Relaxed structures: InGaPSb

Superlattices of InGaPSb and InGaPBi were built with (0001) interfaces. Each has n planes of Sb and then n of Bi, and n was varied. Indices refer to the conventional cell of the ordered crystal (P3m1). Each stands free: its atoms and lattice relaxed, so the two kinds of layer share one in-plane lattice. The two pure crystals are given unstrained, in the same structure.

In2Ga2P2BiSb (P3m1), 1 + 1 superlattice, unstable to distortion according to a learned potential, relaxed in LDA (CP2K):
{"group": "P3m1", "cell": {"a": 4.183, "c": 14.211}, "sites": [["Bi", "1b", "1/3", "2/3", 0.3255], ["Ga", "1b", "1/3", "2/3", 0.0079], ["Ga", "1b", "1/3", "2/3", 0.5183], ["In", "1a", 0, 0, 0.2286], ["In", "1a", 0, 0, 0.7371], ["P", "1a", 0, 0, 0.0514], ["P", "1a", 0, 0, 0.5589], ["Sb", "1b", "1/3", "2/3", 0.8226]]}

In2Ga2P2BiSb (P3m1), 2 + 2 superlattice, unstable to distortion according to a learned potential, relaxed in PBEsol (VASP):
{"group": "P3m1", "cell": {"a": 4.211, "c": 28.698}, "sites": [["Bi", "1b", "1/3", "2/3", 0.1611], ["Bi", "1b", "1/3", "2/3", 0.4153], ["Ga", "1b", "1/3", "2/3", 0.0016], ["Ga", "1b", "1/3", "2/3", 0.2579], ["Ga", "1b", "1/3", "2/3", 0.512], ["Ga", "1b", "1/3", "2/3", 0.7557], ["In", "1a", 0, 0, 0.1117], ["In", "1a", 0, 0, 0.3659], ["In", "1a", 0, 0, 0.6204], ["In", "1a", 0, 0, 0.8662], ["P", "1a", 0, 0, 0.0234], ["P", "1a", 0, 0, 0.2774], ["P", "1a", 0, 0, 0.5316], ["P", "1a", 0, 0, 0.7777], ["Sb", "1b", "1/3", "2/3", 0.6632], ["Sb", "1b", "1/3", "2/3", 0.9091]]}

In2Ga2P2BiSb (P3m1), 2 + 2 superlattice, unstable to distortion according to a learned potential, relaxed in LDA (CP2K):
{"group": "P3m1", "cell": {"a": 4.179, "c": 28.451}, "sites": [["Bi", "1b", "1/3", "2/3", 0.1609], ["Bi", "1b", "1/3", "2/3", 0.4148], ["Ga", "1b", "1/3", "2/3", 0.0018], ["Ga", "1b", "1/3", "2/3", 0.2573], ["Ga", "1b", "1/3", "2/3", 0.5112], ["Ga", "1b", "1/3", "2/3", 0.7558], ["In", "1a", 0, 0, 0.1123], ["In", "1a", 0, 0, 0.3661], ["In", "1a", 0, 0, 0.6204], ["In", "1a", 0, 0, 0.8665], ["P", "1a", 0, 0, 0.0238], ["P", "1a", 0, 0, 0.2774], ["P", "1a", 0, 0, 0.5314], ["P", "1a", 0, 0, 0.7778], ["Sb", "1b", "1/3", "2/3", 0.6632], ["Sb", "1b", "1/3", "2/3", 0.9094]]}

InGaPBi (P3m1), unstable to distortion according to a learned potential, relaxed in PBEsol (VASP):
{"group": "P3m1", "cell": {"a": 4.225, "c": 7.28}, "sites": [["Bi", "1b", "1/3", "2/3", 0.6513], ["Ga", "1b", "1/3", "2/3", 0.0326], ["In", "1a", 0, 0, 0.4576], ["P", "1a", 0, 0, 0.1087]]}

InGaPBi (P3m1), unstable to distortion according to a learned potential, relaxed in LDA (CP2K):
{"group": "P3m1", "cell": {"a": 4.196, "c": 7.2}, "sites": [["Bi", "1b", "1/3", "2/3", 0.65], ["Ga", "1b", "1/3", "2/3", 0.0309], ["In", "1a", 0, 0, 0.46], ["P", "1a", 0, 0, 0.1093]]}
